Relaxed structures: SrLa2AlO

One point defect at a time was put into SrLa2AlO: Sr-on-Al antisite; La interstitial. The perfect cell has 30 atoms. Its lattice was held, and the atoms relaxed.

A neutral Sr-on-Al antisite in SrLa2AlO (P4/mmm), 30-atom cell, relaxed in r2SCAN:
{"group": "C2/m", "cell": {"a": 14.324, "b": 10.162, "c": 11.324, "beta": 108.43}, "sites": [["Al", "2a", 0, 0, 0], ["Al", "4i", 0.167, 0, 0.6694], ["Al", "4i", 0.1678, 0.5, 0.6685], ["La", "4f", 0.25, 0.25, 0.5], ["La", "4h", 0, 0.2431, 0.5], ["La", "8j", 0.0856, 0.2414, 0.8274], ["La", "8j", 0.1719, 0.2436, 0.173], ["O", "4e", 0.25, 0.25, 0], ["O", "8j", 0.0843, 0.2476, 0.3376], ["Sr", "2b", 0, 0.5, 0], ["Sr", "4i", 0.0845, 0.5, 0.3453], ["Sr", "4i", 0.0859, 0, 0.336], ["Sr", "4i", 0.245, 0, 0.0013]]}

A neutral Sr-on-Al antisite in SrLa2AlO (P4/mmm), 30-atom cell, relaxed in PBEsol:
{"group": "C2/m", "cell": {"a": 14.118, "b": 10.048, "c": 11.161, "beta": 108.44}, "sites": [["Al", "2a", 0, 0, 0], ["Al", "4i", 0.1673, 0.5, 0.6683], ["Al", "4i", 0.1674, 0, 0.6697], ["La", "4f", 0.25, 0.25, 0.5], ["La", "4h", 0, 0.2451, 0.5], ["La", "8j", 0.0854, 0.2416, 0.828], ["La", "8j", 0.1715, 0.2428, 0.1723], ["O", "4e", 0.25, 0.25, 0], ["O", "8j", 0.084, 0.248, 0.3364], ["Sr", "2b", 0, 0.5, 0], ["Sr", "4i", 0.0847, 0.5, 0.3435], ["Sr", "4i", 0.0853, 0, 0.3366], ["Sr", "4i", 0.2461, 0, 0.0008]]}

A neutral La interstitial in SrLa2AlO (P4/mmm), 30-atom cell, relaxed in r2SCAN:
31
Lattice="-5.0642 -5.0642 -5.0808 5.0642 5.0642 -5.0808 10.1285 -5.0642 0" pbc="T T T"
La 9.905 -2.542 -7.881
La 2.559 -0.212 -7.934
La 5.1 -2.558 -7.679
O 5.164 -0.089 -7.692
O 5.039 -5.05 -7.637
O -0.036 -0.047 -7.649
La 0.079 -2.533 -7.472
La 7.612 0.001 -7.463
La 7.6 -5.045 -7.394
La 2.548 2.533 -6.989
Al 2.515 -7.622 -5.118
Sr 0.196 -5.121 -5.122
Sr 4.9 -5.005 -5.122
Al 2.58 -2.505 -5.118
Al 7.572 -2.47 -5.098
Sr 14.985 -0.175 -5.114
Sr 10.347 -0.114 -5.124
Sr 4.877 0.116 -5.124
Sr 0.239 0.177 -5.114
Al 7.652 2.472 -5.098
Al -2.516 -2.531 -5.046
Al 2.548 2.533 -4.078
La 7.601 -4.85 -2.854
La 0.254 -2.52 -2.8
La 7.612 0.001 -2.773
O 4.996 -4.974 -2.611
La 5.06 -2.505 -2.598
O 0.068 0.049 -2.568
O 5.121 -0.013 -2.556
La 10.081 -2.53 -2.391
La 2.559 -0.018 -2.313

A neutral La interstitial in SrLa2AlO (P4/mmm), 30-atom cell, relaxed in PBEsol:
31
Lattice="-4.9916 -4.9913 -5.0238 4.9916 4.9913 -5.0238 9.9833 -4.9913 0" pbc="T T T"
La 2.517 -0.256 -7.781
La 9.729 -2.506 -7.749
O 4.974 -4.981 -7.55
La 5.035 -2.523 -7.587
O 5.075 -0.08 -7.595
O -0.037 -0.047 -7.562
La 7.491 -4.961 -7.355
La 0.07 -2.5 -7.402
La 7.503 0.001 -7.431
La 2.511 2.497 -6.964
Al 2.473 -7.491 -5.066
Sr 0.121 -5.019 -5.053
Sr 4.901 -4.962 -5.053
Al 2.55 -2.49 -5.066
Sr 10.161 -0.104 -5.065
Sr 14.825 -0.137 -5.05
Sr 0.181 0.138 -5.05
Sr 4.845 0.106 -5.065
Al -2.48 -2.495 -5.038
Al 7.463 -2.434 -5.041
Al 7.543 2.435 -5.041
Al 2.511 2.497 -4.101
La 7.497 -4.734 -2.757
La 0.285 -2.484 -2.725
La 7.503 0.001 -2.685
O 4.939 -4.909 -2.571
La 4.979 -2.467 -2.564
O 0.068 0.049 -2.538
O 5.04 -0.008 -2.527
La 9.944 -2.489 -2.378
La 2.523 -0.029 -2.331
